Relaxed structures: Ba2FeMoO6

The Fe and Mo atoms of Ba2FeMoO6 were arranged in different patterns on the sites that they share. All patterns used one cell of 20 atoms with 4 of these sites, and the atoms and the lattice relaxed.

Ba2FeMoO6 (I4/mmm), spin-polarized, relaxed in PBEsol (VASP):
{"group": "I4/mmm", "cell": {"a": 5.691, "c": 8.034}, "sites": [["Ba", "4d", 0, 0.5, 0.25], ["Fe", "2b", 0, 0, 0.5], ["Mo", "2a", 0, 0, 0], ["O", "4e", 0, 0, 0.2421], ["O", "8h", 0.2418, 0.2418, 0]]}

Ba2FeMoO6 (P4/mmm), P4/mmm order with 67% unlike pairs, spin-polarized, relaxed in PBEsol (VASP):
{"group": "P4/mmm", "cell": {"a": 5.716, "c": 3.968}, "sites": [["Ba", "2e", 0, 0.5, 0.5], ["Fe", "1a", 0, 0, 0], ["Mo", "1c", 0.5, 0.5, 0], ["O", "1b", 0, 0, 0.5], ["O", "1d", 0.5, 0.5, 0.5], ["O", "4j", 0.2608, 0.2608, 0]]}

Ba2FeMoO6 (P4/mmm), P4/mmm order with 33% unlike pairs, spin-polarized, relaxed in PBEsol (VASP):
{"group": "P4/mmm", "cell": {"a": 3.962, "c": 8.257}, "sites": [["Ba", "2h", 0.5, 0.5, 0.2696], ["Fe", "1b", 0, 0, 0.5], ["Mo", "1a", 0, 0, 0], ["O", "2e", 0, 0.5, 0.5], ["O", "2f", 0, 0.5, 0], ["O", "2g", 0, 0, 0.2298]]}
